Crystal record: CsTl2NbSe4 (I-42m)

CsTl2NbSe4 was derived from RbTl2NbSe4 (I-42m) by replacing Rb by Cs.

Method
Structure relaxed by r2SCAN in our DFT code. Also run on that structure: the hybrid HSE06 (VASP). Relaxed separately: PBEsol (our DFT code) and the machine-learned potential PET-MAD-S 1.6.

Computing times, on virtual CPUs of a shared AMD EPYC server
Method | k-points | One run
r2SCAN (our DFT code) | 5×5×5 | 86 s on 1 CPU
PBEsol (our DFT code) | 5×5×5 | 40 s on 1 CPU
rMGGAC (VASP) | 5×5×5 | not given
TPSS (VASP) | 5×5×5 | not given
DD-RSH-CAM (our DFT code) | 3×3×3 | 65 s on 2 CPUs
HSE06 (VASP) | 3×3×3 | not given
PET-MAD-S 1.6 | n/a | under 1 s on 1 CPU
One run is the wall time to compute the 8-atom cell from scratch, at fixed geometry with those k-points, plus any analysis of its bands, orbitals and charges, which differs between methods. One run of DD-RSH-CAM (our DFT code) leaves out the run for its permittivity.

Spin-orbit coupling is left out of the properties listed below, though the crystal holds Tl.

Structure
data_CsTl2NbSe4
_symmetry_space_group_name_H-M 'I-42m'
_symmetry_Int_Tables_number 121
_cell_length_a 7.971
_cell_length_b 7.971
_cell_length_c 8.737
_cell_angle_alpha 90
_cell_angle_beta 90
_cell_angle_gamma 90
loop_
_atom_site_label
_atom_site_fract_x
_atom_site_fract_y
_atom_site_fract_z
Se1 0.1786 0.1786 0.3482
Cs1 0 0 0
Nb1 0 0 0.5
Tl1 0 0.5 0

Stability
At 0 K, r2SCAN finds no imaginary vibration at the zone centre, though PET-MAD-S 1.6 finds a vibration that is very soft or unstable.

Properties
Property | r2SCAN | HSE06 | PBEsol | PET-MAD-S 1.6
Band gap (eV) | 2.41 | 2.89 | 1.94 | n/a
Formation energy (eV/atom) | −0.934 | n/a | −0.720 | −0.948
Volume per atom (Å³) | 34.69 | n/a | 32.68 | 34.49
Mean static permittivity | 14.8 | n/a | 14.7 | n/a
Bulk modulus (GPa) | n/a | n/a | 19 | 19
Harmonic-mean hole mass (m_e) | 0.62 | n/a | 0.53 | n/a
Long-wavelength refractive index | 2.39 | n/a | 2.60 | n/a
Shear modulus (GPa) | n/a | n/a | 6 | 5
Debye temperature from elasticity (K) | n/a | n/a | 104 | 101
Highest TO phonon at Γ (cm⁻¹) | 314 | n/a | 314 | 309

In r2SCAN the valence edge is mainly Se p; the conduction edge is mainly Nb d.